Relaxed structures: Sn2S3Te

Shear strain was applied to Sn2S3Te between [100] and [001]. The strain is the decrease of the right angle between them, in hundredths of a radian. Indices refer to the conventional cell of the ordered crystal (Ima2). Only the atoms relaxed in the strained cells.

Sn2S3Te (Ima2), relaxed in rSCAN (VASP):
{"group": "Ima2", "cell": {"a": 7.835, "b": 10.652, "c": 7.497}, "sites": [["S", "4b", 0.25, 0.0069, 0.5065], ["S", "8c", 0.0204, 0.2428, 0.7425], ["Sn", "4a", 0, 0, 0.741], ["Sn", "4b", 0.25, 0.2498, 0.9964], ["Te", "4b", 0.25, 0.5208, 0.5211]]}

Sn2S3Te (Ima2), +1.5% shear strain between [100] and [001], relaxed in PBE (VASP):
{"group": "Cc", "cell": {"a": 10.862, "b": 10.781, "c": 7.562, "beta": 133.26}, "sites": [["S", "4a", 0.0019, 0.2576, 0.7575], ["S", "4a", 0.2303, 0.4929, 0.2202], ["S", "4a", 0.2698, 0.0074, 0.2642], ["Sn", "4a", 0, 0.4996, 0.2464], ["Sn", "4a", 0.2505, 0.2501, 0.2415], ["Te", "4a", 0.4975, 0.2708, 0.7702]]}

Sn2S3Te (Ima2), +3% shear strain between [100] and [001], relaxed in PBE (VASP):
{"group": "Cc", "cell": {"a": 10.78, "b": 10.781, "c": 7.563, "beta": 132.81}, "sites": [["S", "4a", 0.0038, 0.2576, 0.7593], ["S", "4a", 0.2305, 0.493, 0.218], ["S", "4a", 0.2698, 0.0075, 0.2665], ["Sn", "4a", 0, 0.4997, 0.2464], ["Sn", "4a", 0.251, 0.2503, 0.242], ["Te", "4a", 0.495, 0.2707, 0.7678]]}

Sn2S3Te (Ima2), +4.5% shear strain between [100] and [001], relaxed in PBE (VASP):
{"group": "Cc", "cell": {"a": 10.698, "b": 10.781, "c": 7.564, "beta": 132.36}, "sites": [["S", "4a", 0.0059, 0.2576, 0.7612], ["S", "4a", 0.2307, 0.4931, 0.216], ["S", "4a", 0.2697, 0.0078, 0.2687], ["Sn", "4a", 0.0001, 0.4997, 0.2464], ["Sn", "4a", 0.2515, 0.2504, 0.2425], ["Te", "4a", 0.4922, 0.2706, 0.7652]]}

Sn2S3Te (Ima2), +4.5% shear strain between [100] and [001], relaxed in rSCAN (VASP):
{"group": "Cc", "cell": {"a": 10.6, "b": 10.652, "c": 7.499, "beta": 132.39}, "sites": [["S", "4a", 0.006, 0.257, 0.7622], ["S", "4a", 0.2299, 0.4929, 0.216], ["S", "4a", 0.2703, 0.0075, 0.2692], ["Sn", "4a", 0.0002, 0.4999, 0.2465], ["Sn", "4a", 0.2513, 0.2503, 0.2424], ["Te", "4a", 0.4923, 0.2706, 0.7637]]}
